Relaxed structures: NaBaZrBiO6

A uniaxial stress strained NaBaZrBiO6 along [110]. Positive strain is tensile. Indices refer to the conventional cell of the ordered crystal (P4/nmm). On the cubic axes of the simpler crystal in which Na and Ba aren't told apart, [110] is of the type <100>. The atoms and the rest of the lattice relaxed, so that the only stress is the imposed one.

NaBaZrBiO6 (P4/nmm), -0.5% uniaxial strain along [110], relaxed in r2SCAN (VASP):
{"group": "Cmme", "cell": {"a": 8.284, "b": 8.333, "c": 8.373}, "sites": [["Ba", "4a", 0.25, 0, 0], ["Bi", "4g", 0, 0.25, 0.7462], ["Na", "4b", 0.25, 0, 0.5], ["O", "4g", 0, 0.25, 0.0007], ["O", "4g", 0, 0.25, 0.5006], ["O", "8m", 0, 0.0007, 0.244], ["O", "8n", 0.2493, 0.25, 0.2433], ["Zr", "4g", 0, 0.25, 0.2604]]}

NaBaZrBiO6 (P4/nmm), -0.5% uniaxial strain along [110], relaxed in PBE (VASP):
{"group": "Cmme", "cell": {"a": 8.356, "b": 8.405, "c": 8.445}, "sites": [["Ba", "4a", 0.25, 0, 0], ["Bi", "4g", 0, 0.25, 0.7461], ["Na", "4b", 0.25, 0, 0.5], ["O", "4g", 0, 0.25, 0.0013], ["O", "4g", 0, 0.25, 0.4992], ["O", "8m", 0, 0.0016, 0.243], ["O", "8n", 0.2483, 0.25, 0.2423], ["Zr", "4g", 0, 0.25, 0.2597]]}

NaBaZrBiO6 (P4/nmm), -1% uniaxial strain along [110], relaxed in r2SCAN (VASP):
{"group": "Cmme", "cell": {"a": 8.243, "b": 8.34, "c": 8.382}, "sites": [["Ba", "4a", 0.25, 0, 0], ["Bi", "4g", 0, 0.25, 0.7461], ["Na", "4b", 0.25, 0, 0.5], ["O", "4g", 0, 0.25, 0.0007], ["O", "4g", 0, 0.25, 0.5007], ["O", "8m", 0, 0.0007, 0.2445], ["O", "8n", 0.2492, 0.25, 0.243], ["Zr", "4g", 0, 0.25, 0.2606]]}

NaBaZrBiO6 (P4/nmm), -1% uniaxial strain along [110], relaxed in PBE (VASP):
{"group": "Cmme", "cell": {"a": 8.314, "b": 8.412, "c": 8.454}, "sites": [["Ba", "4a", 0.25, 0, 0], ["Bi", "4g", 0, 0.25, 0.746], ["Na", "4b", 0.25, 0, 0.5], ["O", "4g", 0, 0.25, 0.0013], ["O", "4g", 0, 0.25, 0.4993], ["O", "8m", 0, 0.0016, 0.2434], ["O", "8n", 0.2483, 0.25, 0.242], ["Zr", "4g", 0, 0.25, 0.26]]}

NaBaZrBiO6 (P4/nmm), -1.5% uniaxial strain along [110], relaxed in r2SCAN (VASP):
{"group": "Cmme", "cell": {"a": 8.201, "b": 8.347, "c": 8.392}, "sites": [["Ba", "4a", 0.25, 0, 0], ["Bi", "4g", 0, 0.25, 0.7461], ["Na", "4b", 0.25, 0, 0.5], ["O", "4g", 0, 0.25, 0.0006], ["O", "4g", 0, 0.25, 0.5008], ["O", "8m", 0, 0.0006, 0.245], ["O", "8n", 0.2492, 0.25, 0.2426], ["Zr", "4g", 0, 0.25, 0.2609]]}

NaBaZrBiO6 (P4/nmm), -1.5% uniaxial strain along [110], relaxed in PBE (VASP):
{"group": "Cmme", "cell": {"a": 8.272, "b": 8.419, "c": 8.464}, "sites": [["Ba", "4a", 0.25, 0, 0], ["Bi", "4g", 0, 0.25, 0.746], ["Na", "4b", 0.25, 0, 0.5], ["O", "4g", 0, 0.25, 0.0012], ["O", "4g", 0, 0.25, 0.4994], ["O", "8m", 0, 0.0016, 0.2439], ["O", "8n", 0.2483, 0.25, 0.2416], ["Zr", "4g", 0, 0.25, 0.2603]]}

NaBaZrBiO6 (P4/nmm), -1.5% uniaxial strain along [110], other dimensions held, relaxed in r2SCAN (VASP):
{"group": "Cmme", "cell": {"a": 8.201, "b": 8.326, "c": 8.365}, "sites": [["Ba", "4a", 0.25, 0, 0], ["Bi", "4g", 0, 0.25, 0.7461], ["Na", "4b", 0.25, 0, 0.5], ["O", "4g", 0, 0.25, 0.0007], ["O", "4g", 0, 0.25, 0.5008], ["O", "8m", 0, 0.0006, 0.245], ["O", "8n", 0.2493, 0.25, 0.2429], ["Zr", "4g", 0, 0.25, 0.2608]]}

NaBaZrBiO6 (P4/nmm), -1.5% uniaxial strain along [110], other dimensions held, relaxed in PBE (VASP):
{"group": "Cmme", "cell": {"a": 8.272, "b": 8.398, "c": 8.436}, "sites": [["Ba", "4a", 0.25, 0, 0], ["Bi", "4g", 0, 0.25, 0.746], ["Na", "4b", 0.25, 0, 0.5], ["O", "4g", 0, 0.25, 0.0013], ["O", "4g", 0, 0.25, 0.4995], ["O", "8m", 0, 0.0015, 0.2438], ["O", "8n", 0.2484, 0.25, 0.2419], ["Zr", "4g", 0, 0.25, 0.2601]]}
